Computed properties of ZnSnSe2 (P4mm)

This crystal was derived from CdSnO2 (P4mm; itself made from SnO by substitution) by replacing Cd by Zn, then replacing O by Se.

Method
rev-vdW-DF2: plane-wave DFT (VASP), gave the structure

Computing times, on virtual CPUs of a shared server
Method | k-points | One run
rev-vdW-DF2 (VASP) | 7×7×2 | 2.9 min on 16 CPUs
One run is the wall time to compute the 16-atom cell from scratch, at fixed geometry with those k-points, plus any analysis of its bands, orbitals and charges, which differs between methods.

An atom moved by 1.3 Å as the cell relaxed, so its bonds may not be those that it was built with. The cell's proportions changed by 36% as it relaxed. A machine-learned potential finds that this structure, once disturbed, distorts and gains at least 214 meV per atom. The density of states is a broadened average over interpolated bands, and can be 20% or more from the value at the Fermi level itself.

Structure
The crystal is tetragonal (P4mm). Its primitive cell in extended XYZ format, in Å:
16
Lattice="5.067 0 0 0 5.067 0 0 0 16.4121" pbc="T T T"
Se 2.534 0 0.114
Se 0 2.534 0.114
Se 2.534 0 3.922
Se 0 2.534 3.922
Se 2.534 0 7.962
Se 0 2.534 7.962
Se 2.534 0 12
Se 0 2.534 12
Zn 0 0 16.17
Zn 2.534 2.534 3.605
Zn 2.534 2.534 7.725
Zn 2.534 2.534 12.475
Sn 0 0 5.362
Sn 0 0 9.401
Sn 0 0 13.286
Sn 2.534 2.534 15.275

Properties
Formation energy (eV/atom): rev-vdW-DF2 gives −0.246
Volume per atom (Å³): rev-vdW-DF2 gives 26.34
Density of states within 0.4 eV of E_F (states/eV per atom): rev-vdW-DF2 gives 0.29

It has no band gap in rev-vdW-DF2, and the states at the Fermi level are mainly Se p. Local-orbital LDA in the program SIESTA disagrees on the volume per atom, giving 23.92 Å³.